Relaxed structures: Li14Mn2O9

Biaxial strain was applied to Li14Mn2O9 in the (0001) plane. Positive strain is tensile. Indices refer to the conventional cell of the ordered crystal (P-3). The atoms and the rest of the lattice relaxed, so that the only stress is the imposed one.

Li14Mn2O9 (P-3), spin-polarized, relaxed in HSE06:
{"group": "P-3", "cell": {"a": 5.798, "c": 7.98}, "sites": [["Li", "2c", 0, 0, 0.2615], ["Li", "6g", 0.0613, 0.3717, 0.5846], ["Li", "6g", 0.0643, 0.7056, 0.905], ["Mn", "2d", "1/3", "2/3", 0.252], ["O", "1a", 0, 0, 0], ["O", "2d", "1/3", "2/3", 0.0048], ["O", "6g", 0.0211, 0.3309, 0.3415]]}

Li14Mn2O9 (P-3), spin-polarized, relaxed in PBEsol:
{"group": "P-3", "cell": {"a": 5.786, "c": 7.951}, "sites": [["Li", "2c", 0, 0, 0.259], ["Li", "6g", 0.0581, 0.6991, 0.9061], ["Li", "6g", 0.0626, 0.3744, 0.5862], ["Mn", "2d", "1/3", "2/3", 0.255], ["O", "1a", 0, 0, 0], ["O", "2d", "1/3", "2/3", 0.0088], ["O", "6g", 0.0226, 0.3325, 0.3412]]}

Li14Mn2O9 (P-3), spin-polarized, relaxed in r2SCAN+rVV10:
{"group": "P-3", "cell": {"a": 5.778, "c": 7.959}, "sites": [["Li", "2c", 0, 0, 0.2606], ["Li", "6g", 0.0607, 0.7025, 0.9054], ["Li", "6g", 0.0607, 0.3726, 0.5855], ["Mn", "2d", "1/3", "2/3", 0.2529], ["O", "1a", 0, 0, 0], ["O", "2d", "1/3", "2/3", 0.0058], ["O", "6g", 0.0211, 0.331, 0.3416]]}

Li14Mn2O9 (P-3), spin-polarized, relaxed in HISS:
{"group": "P-3", "cell": {"a": 5.784, "c": 7.975}, "sites": [["Li", "2c", 0, 0, 0.2622], ["Li", "6g", 0.0608, 0.3707, 0.5844], ["Li", "6g", 0.0651, 0.7068, 0.9048], ["Mn", "2d", "1/3", "2/3", 0.2515], ["O", "1a", 0, 0, 0], ["O", "2d", "1/3", "2/3", 0.0045], ["O", "6g", 0.0215, 0.331, 0.3416]]}

Li14Mn2O9 (P-3), +1% biaxial strain in the (0001) plane, spin-polarized, relaxed in HSE06:
{"group": "P-3", "cell": {"a": 5.856, "c": 7.92}, "sites": [["Li", "2c", 0, 0, 0.2601], ["Li", "6g", 0.063, 0.3716, 0.5849], ["Li", "6g", 0.0649, 0.7053, 0.9048], ["Mn", "2d", "1/3", "2/3", 0.2531], ["O", "1a", 0, 0, 0], ["O", "2d", "1/3", "2/3", 0.0036], ["O", "6g", 0.0222, 0.3313, 0.341]]}

Li14Mn2O9 (P-3), +1% biaxial strain in the (0001) plane, spin-polarized, relaxed in PBEsol:
{"group": "P-3", "cell": {"a": 5.843, "c": 7.888}, "sites": [["Li", "2c", 0, 0, 0.2584], ["Li", "6g", 0.0582, 0.6988, 0.9062], ["Li", "6g", 0.0647, 0.3752, 0.5866], ["Mn", "2d", "1/3", "2/3", 0.2564], ["O", "1a", 0, 0, 0], ["O", "2d", "1/3", "2/3", 0.0078], ["O", "6g", 0.0237, 0.333, 0.3407]]}

Li14Mn2O9 (P-3), +1% biaxial strain in the (0001) plane, spin-polarized, relaxed in r2SCAN:
{"group": "P-3", "cell": {"a": 5.852, "c": 7.919}, "sites": [["Li", "2c", 0, 0, 0.2593], ["Li", "6g", 0.0614, 0.7022, 0.9054], ["Li", "6g", 0.0626, 0.3724, 0.5857], ["Mn", "2d", "1/3", "2/3", 0.2543], ["O", "1a", 0, 0, 0], ["O", "2d", "1/3", "2/3", 0.005], ["O", "6g", 0.0225, 0.3315, 0.341]]}

Li14Mn2O9 (P-3), +1% biaxial strain in the (0001) plane, spin-polarized, relaxed in r2SCAN+rVV10:
{"group": "P-3", "cell": {"a": 5.836, "c": 7.897}, "sites": [["Li", "2c", 0, 0, 0.2597], ["Li", "6g", 0.061, 0.7021, 0.9055], ["Li", "6g", 0.0626, 0.373, 0.5859], ["Mn", "2d", "1/3", "2/3", 0.2543], ["O", "1a", 0, 0, 0], ["O", "2d", "1/3", "2/3", 0.0047], ["O", "6g", 0.0221, 0.3314, 0.3411]]}

Li14Mn2O9 (P-3), +1% biaxial strain in the (0001) plane, spin-polarized, relaxed in HISS:
{"group": "P-3", "cell": {"a": 5.842, "c": 7.914}, "sites": [["Li", "2c", 0, 0, 0.2607], ["Li", "6g", 0.0623, 0.3704, 0.5847], ["Li", "6g", 0.0657, 0.7066, 0.9046], ["Mn", "2d", "1/3", "2/3", 0.2526], ["O", "1a", 0, 0, 0], ["O", "2d", "1/3", "2/3", 0.0033], ["O", "6g", 0.0228, 0.3313, 0.3411]]}

Li14Mn2O9 (P-3), +2% biaxial strain in the (0001) plane, spin-polarized, relaxed in HSE06:
{"group": "P-3", "cell": {"a": 5.914, "c": 7.863}, "sites": [["Li", "2c", 0, 0, 0.2587], ["Li", "6g", 0.0644, 0.3712, 0.5851], ["Li", "6g", 0.0655, 0.7051, 0.9046], ["Mn", "2d", "1/3", "2/3", 0.2541], ["O", "1a", 0, 0, 0], ["O", "2d", "1/3", "2/3", 0.0024], ["O", "6g", 0.0236, 0.3317, 0.3405]]}

Li14Mn2O9 (P-3), +2% biaxial strain in the (0001) plane, spin-polarized, relaxed in PBEsol:
{"group": "P-3", "cell": {"a": 5.901, "c": 7.829}, "sites": [["Li", "2c", 0, 0, 0.2578], ["Li", "6g", 0.0585, 0.6985, 0.9062], ["Li", "6g", 0.0666, 0.3757, 0.5869], ["Mn", "2d", "1/3", "2/3", 0.2577], ["O", "1a", 0, 0, 0], ["O", "2d", "1/3", "2/3", 0.0068], ["O", "6g", 0.0248, 0.3336, 0.3402]]}

Li14Mn2O9 (P-3), +2% biaxial strain in the (0001) plane, spin-polarized, relaxed in r2SCAN:
{"group": "P-3", "cell": {"a": 5.91, "c": 7.862}, "sites": [["Li", "2c", 0, 0, 0.2584], ["Li", "6g", 0.0618, 0.702, 0.9054], ["Li", "6g", 0.0642, 0.3725, 0.586], ["Mn", "2d", "1/3", "2/3", 0.2555], ["O", "1a", 0, 0, 0], ["O", "2d", "1/3", "2/3", 0.004], ["O", "6g", 0.0237, 0.332, 0.3405]]}

Li14Mn2O9 (P-3), +2% biaxial strain in the (0001) plane, spin-polarized, relaxed in r2SCAN+rVV10:
{"group": "P-3", "cell": {"a": 5.894, "c": 7.84}, "sites": [["Li", "2c", 0, 0, 0.2589], ["Li", "6g", 0.0613, 0.7019, 0.9055], ["Li", "6g", 0.0644, 0.3733, 0.5863], ["Mn", "2d", "1/3", "2/3", 0.2556], ["O", "1a", 0, 0, 0], ["O", "2d", "1/3", "2/3", 0.0037], ["O", "6g", 0.0233, 0.3319, 0.3406]]}

Li14Mn2O9 (P-3), +2% biaxial strain in the (0001) plane, spin-polarized, relaxed in HISS:
{"group": "P-3", "cell": {"a": 5.9, "c": 7.857}, "sites": [["Li", "2c", 0, 0, 0.2593], ["Li", "6g", 0.0637, 0.3698, 0.5849], ["Li", "6g", 0.0663, 0.7064, 0.9045], ["Mn", "2d", "1/3", "2/3", 0.2535], ["O", "1a", 0, 0, 0], ["O", "2d", "1/3", "2/3", 0.002], ["O", "6g", 0.0243, 0.3316, 0.3406]]}

Li14Mn2O9 (P-3), +3% biaxial strain in the (0001) plane, spin-polarized, relaxed in HSE06:
{"group": "P-3", "cell": {"a": 5.972, "c": 7.811}, "sites": [["Li", "2c", 0, 0, 0.2573], ["Li", "6g", 0.0656, 0.3704, 0.5853], ["Li", "6g", 0.0662, 0.705, 0.9045], ["Mn", "2d", "1/3", "2/3", 0.255], ["O", "1a", 0, 0, 0], ["O", "2d", "1/3", "2/3", 0.0012], ["O", "6g", 0.0251, 0.332, 0.3401]]}

Li14Mn2O9 (P-3), +3% biaxial strain in the (0001) plane, spin-polarized, relaxed in PBEsol:
{"group": "P-3", "cell": {"a": 5.959, "c": 7.773}, "sites": [["Li", "2c", 0, 0, 0.2573], ["Li", "6g", 0.0588, 0.6983, 0.9064], ["Li", "6g", 0.0684, 0.3762, 0.5872], ["Mn", "2d", "1/3", "2/3", 0.2589], ["O", "1a", 0, 0, 0], ["O", "2d", "1/3", "2/3", 0.0058], ["O", "6g", 0.026, 0.3343, 0.3397]]}

Li14Mn2O9 (P-3), +3% biaxial strain in the (0001) plane, spin-polarized, relaxed in r2SCAN:
{"group": "P-3", "cell": {"a": 5.968, "c": 7.808}, "sites": [["Li", "2c", 0, 0, 0.2574], ["Li", "6g", 0.0623, 0.7018, 0.9054], ["Li", "6g", 0.0658, 0.3724, 0.5862], ["Mn", "2d", "1/3", "2/3", 0.2567], ["O", "1a", 0, 0, 0], ["O", "2d", "1/3", "2/3", 0.003], ["O", "6g", 0.025, 0.3325, 0.3401]]}

Li14Mn2O9 (P-3), +3% biaxial strain in the (0001) plane, spin-polarized, relaxed in r2SCAN+rVV10:
{"group": "P-3", "cell": {"a": 5.951, "c": 7.786}, "sites": [["Li", "2c", 0, 0, 0.2581], ["Li", "6g", 0.0617, 0.7017, 0.9056], ["Li", "6g", 0.066, 0.3733, 0.5866], ["Mn", "2d", "1/3", "2/3", 0.2567], ["O", "1a", 0, 0, 0], ["O", "2d", "1/3", "2/3", 0.0026], ["O", "6g", 0.0246, 0.3324, 0.3402]]}

Li14Mn2O9 (P-3), +3% biaxial strain in the (0001) plane, spin-polarized, relaxed in HISS:
{"group": "P-3", "cell": {"a": 5.958, "c": 7.805}, "sites": [["Li", "2c", 0, 0, 0.2578], ["Li", "6g", 0.0647, 0.3687, 0.5852], ["Li", "6g", 0.0669, 0.7063, 0.9043], ["Mn", "2d", "1/3", "2/3", 0.2544], ["O", "1a", 0, 0, 0], ["O", "2d", "1/3", "2/3", 0.0008], ["O", "6g", 0.026, 0.3318, 0.3402]]}

Li14Mn2O9 (P-3), +3% biaxial strain in the (0001) plane, other dimensions held, spin-polarized, relaxed in HSE06:
{"group": "P-3", "cell": {"a": 5.972, "c": 7.98}, "sites": [["Li", "2c", 0, 0, 0.2568], ["Li", "6g", 0.0639, 0.3681, 0.5841], ["Li", "6g", 0.0666, 0.7049, 0.9045], ["Mn", "2d", "1/3", "2/3", 0.2541], ["O", "1a", 0, 0, 0], ["O", "2d", "1/3", "2/3", 0.0042], ["O", "6g", 0.0257, 0.3319, 0.3404]]}

Li14Mn2O9 (P-3), +3% biaxial strain in the (0001) plane, other dimensions held, spin-polarized, relaxed in PBEsol:
{"group": "P-3", "cell": {"a": 5.959, "c": 7.952}, "sites": [["Li", "2c", 0, 0, 0.2561], ["Li", "6g", 0.0596, 0.6981, 0.9059], ["Li", "6g", 0.0663, 0.3736, 0.586], ["Mn", "2d", "1/3", "2/3", 0.2576], ["O", "1a", 0, 0, 0], ["O", "2d", "1/3", "2/3", 0.0089], ["O", "6g", 0.0264, 0.3344, 0.3401]]}

Li14Mn2O9 (P-3), +3% biaxial strain in the (0001) plane, other dimensions held, spin-polarized, relaxed in r2SCAN:
{"group": "P-3", "cell": {"a": 5.968, "c": 7.98}, "sites": [["Li", "2c", 0, 0, 0.2568], ["Li", "6g", 0.0629, 0.7017, 0.9052], ["Li", "6g", 0.0639, 0.37, 0.5851], ["Mn", "2d", "1/3", "2/3", 0.2555], ["O", "1a", 0, 0, 0], ["O", "2d", "1/3", "2/3", 0.0059], ["O", "6g", 0.0257, 0.3324, 0.3405]]}

Li14Mn2O9 (P-3), +3% biaxial strain in the (0001) plane, other dimensions held, spin-polarized, relaxed in r2SCAN+rVV10:
{"group": "P-3", "cell": {"a": 5.951, "c": 7.958}, "sites": [["Li", "2c", 0, 0, 0.2574], ["Li", "6g", 0.0625, 0.7016, 0.9053], ["Li", "6g", 0.0642, 0.3709, 0.5854], ["Mn", "2d", "1/3", "2/3", 0.2555], ["O", "1a", 0, 0, 0], ["O", "2d", "1/3", "2/3", 0.0057], ["O", "6g", 0.0251, 0.3324, 0.3406]]}

Li14Mn2O9 (P-3), +3% biaxial strain in the (0001) plane, other dimensions held, spin-polarized, relaxed in HISS:
{"group": "P-3", "cell": {"a": 5.958, "c": 7.974}, "sites": [["Li", "2c", 0, 0, 0.2574], ["Li", "6g", 0.0632, 0.3666, 0.584], ["Li", "6g", 0.0674, 0.7062, 0.9044], ["Mn", "2d", "1/3", "2/3", 0.2536], ["O", "1a", 0, 0, 0], ["O", "2d", "1/3", "2/3", 0.0039], ["O", "6g", 0.0265, 0.3318, 0.3405]]}
